Relaxed structures: SiC

In SiC, one C atom in 12 (site 2 of 6) was replaced by B, N or O. All runs used one cell of 24 atoms, in which the atoms and the lattice relaxed.

SiC (Pm), relaxed in r2SCAN (VASP):
{"group": "Pm", "cell": {"a": 5.483, "b": 3.075, "c": 7.749, "beta": 90.18}, "sites": [["C", "1a", 0.7067, 0, 0.3366], ["C", "1a", 0.985, 0, 0.7647], ["C", "1a", 0.9932, 0, 0.9751], ["C", "1b", 0.1323, 0.5, 0.3136], ["C", "1b", 0.501, 0.5, 0.035], ["C", "1b", 0.8602, 0.5, 0.4026], ["Si", "1a", 0.2885, 0, 0.6729], ["Si", "1a", 0.3283, 0, 0.3838], ["Si", "1a", 0.6806, 0, 0.0935], ["Si", "1b", 0.1545, 0.5, 0.0697], ["Si", "1b", 0.5101, 0.5, 0.7956], ["Si", "1b", 0.8595, 0.5, 0.6568]]}

SiC (Pm), relaxed in PBEsol (VASP):
{"group": "Pm", "cell": {"a": 5.487, "b": 3.027, "c": 7.775, "beta": 90.18}, "sites": [["C", "1a", 0.7119, 0, 0.338], ["C", "1a", 0.9862, 0, 0.7674], ["C", "1a", 0.9913, 0, 0.9724], ["C", "1b", 0.1272, 0.5, 0.3135], ["C", "1b", 0.4976, 0.5, 0.0385], ["C", "1b", 0.8599, 0.5, 0.401], ["Si", "1a", 0.286, 0, 0.6695], ["Si", "1a", 0.3295, 0, 0.3796], ["Si", "1a", 0.6823, 0, 0.0949], ["Si", "1b", 0.1522, 0.5, 0.0701], ["Si", "1b", 0.515, 0.5, 0.8004], ["Si", "1b", 0.8609, 0.5, 0.6548]]}

B substituting for C (site 2 of 6) in SiC (Pm), 1 in 12, relaxed in r2SCAN (VASP):
24
Lattice="0 -6.091 0 5.5434 -3.0455 -0.0085 -0.0121 3.0455 7.795" pbc="T T T"
C 2.787 -4.554 0.228
C 2.787 -1.537 0.228
Si 4.701 -7.621 0.553
Si 4.701 -4.561 0.553
Si 1.778 -6.091 0.737
Si 1.769 -3.046 0.745
C 4.801 -7.597 2.446
C 4.801 -4.585 2.446
C 1.571 -3.046 2.639
B 1.588 0 2.696
Si 3.717 -6.091 2.962
Si 3.728 -3.046 2.968
C 0.773 -4.526 3.142
C 0.773 -1.565 3.142
Si 0.755 -1.538 5.099
Si 0.755 1.538 5.099
Si 4.005 -6.091 5.191
Si 3.943 -3.046 5.223
C 0.072 -3.046 6.009
C 0.053 0 5.963
Si 2.686 -4.605 6.187
Si 2.686 -1.486 6.187
C 0.043 -3.046 7.61
C 0.031 0 7.605

B substituting for C (site 2 of 6) in SiC (Pm), 1 in 12, relaxed in PBEsol (VASP):
24
Lattice="0 -6.0617 0 5.5315 -3.0309 -0.0095 -0.0134 3.0309 7.7904" pbc="T T T"
C 2.789 -4.532 0.249
C 2.789 -1.53 0.249
Si 4.699 -7.583 0.549
Si 4.699 -4.54 0.549
Si 1.773 -6.062 0.748
Si 1.758 -3.031 0.748
C 4.81 -7.558 2.445
C 4.81 -4.565 2.445
C 1.536 -3.031 2.645
B 1.567 0 2.713
Si 3.698 -6.062 2.942
Si 3.709 -3.031 2.946
C 0.763 -4.492 3.13
C 0.763 -1.57 3.13
Si 0.746 -1.521 5.086
Si 0.746 1.521 5.086
Si 4.033 -6.062 5.174
Si 3.905 -3.031 5.213
C 0.106 -3.031 6.026
C 0.031 0 5.965
Si 2.675 -4.615 6.196
Si 2.675 -1.446 6.196
C 0.055 -3.031 7.595
C 0.033 0 7.573

N substituting for C (site 2 of 6) in SiC (Pm), 1 in 12, relaxed in r2SCAN (VASP):
24
Lattice="0 -6.1876 0 5.6189 -3.0938 -0.0867 -0.1235 3.0938 7.7489" pbc="T T T"
C 2.84 -4.623 0.157
C 2.84 -1.565 0.157
Si 4.78 -7.72 0.49
Si 4.78 -4.655 0.49
Si 1.813 -3.094 0.674
Si 1.889 -6.188 0.774
C 4.818 -7.615 2.363
N 2.02 -6.188 2.44
C 4.818 -4.76 2.363
C 1.54 -3.094 2.542
Si 3.626 -6.188 2.847
Si 3.862 -3.094 2.865
C 0.437 -3.923 3.254
C 0.437 -2.264 3.254
Si 3.953 -6.188 5.115
Si 0.664 -4.557 5.091
Si 3.919 -3.094 5.107
Si 0.664 -1.631 5.091
C -0.022 0 5.861
Si 2.647 -4.662 6.076
C -0.038 -3.094 6.081
Si 2.647 -1.526 6.076
C -0.058 0 7.516
C -0.047 -3.094 7.686

N substituting for C (site 2 of 6) in SiC (Pm), 1 in 12, relaxed in PBEsol (VASP):
24
Lattice="0 -6.1688 0 5.6122 -3.0844 -0.0828 -0.1181 3.0844 7.7341" pbc="T T T"
C 2.837 -4.61 0.178
C 2.837 -1.559 0.178
Si 4.775 -7.695 0.485
Si 4.775 -4.643 0.485
Si 1.803 -3.084 0.676
Si 1.878 -6.169 0.785
C 4.824 -7.594 2.361
C 4.824 -4.744 2.361
N 1.992 -6.169 2.468
C 1.524 -3.084 2.545
Si 3.619 -6.169 2.841
Si 3.838 -3.084 2.839
C 0.426 -3.919 3.242
C 0.426 -2.25 3.242
Si 4 -6.169 5.102
Si 3.902 -3.084 5.091
Si 0.671 -1.613 5.071
Si 0.671 1.613 5.071
C -0.028 0 5.856
Si 2.653 -4.674 6.073
C 0.009 -3.084 6.086
Si 2.653 -1.495 6.073
C -0.053 0 7.475
C -0.033 -3.084 7.664

O substituting for C (site 2 of 6) in SiC (Pm), 1 in 12, relaxed in r2SCAN (VASP):
24
Lattice="0 -6.2841 0 5.6039 -3.142 -0.0903 -0.1298 3.142 7.7255" pbc="T T T"
C 2.822 -4.696 0.165
C 2.822 -1.588 0.165
Si 4.758 -7.837 0.483
Si 4.758 -4.732 0.483
Si 1.911 -6.284 0.663
Si 1.807 -3.142 0.67
O 2.122 -6.284 2.323
C 4.8 -7.736 2.357
C 4.8 -4.832 2.357
C 1.52 -3.142 2.538
Si 3.69 -6.284 2.871
Si 3.841 -3.142 2.865
C 0.434 -3.98 3.262
C 0.434 -2.304 3.262
Si 3.855 -6.284 5.143
Si 3.889 -3.142 5.109
Si 0.641 -1.666 5.112
Si 0.641 1.666 5.112
C -0.017 0 5.84
Si 2.647 -4.701 6.029
Si 2.647 -1.583 6.029
C -0.071 -3.142 6.063
C -0.069 0 7.497
C -0.068 -3.142 7.679

O substituting for C (site 2 of 6) in SiC (Pm), 1 in 12, relaxed in PBEsol (VASP):
24
Lattice="0 -6.2614 0 5.5968 -3.1307 -0.0916 -0.1315 3.1307 7.7202" pbc="T T T"
C 2.823 -4.677 0.183
C 2.823 -1.585 0.183
Si 4.756 -7.806 0.474
Si 4.756 -4.717 0.474
Si 1.902 -6.261 0.665
Si 1.799 -3.131 0.674
O 2.091 -6.261 2.342
C 4.809 -7.709 2.352
C 4.809 -4.814 2.352
C 1.507 -3.131 2.544
Si 3.827 -3.131 2.836
Si 3.679 -6.261 2.86
C 0.421 -3.97 3.254
C 0.421 -2.291 3.254
Si 3.867 -6.261 5.133
Si 3.894 -3.131 5.091
Si 0.632 -1.66 5.102
Si 0.632 1.66 5.102
C -0.008 0 5.85
Si 2.639 -4.683 6.037
Si 2.639 -1.579 6.037
C -0.062 -3.131 6.076
C -0.067 0 7.469
C -0.065 -3.131 7.663
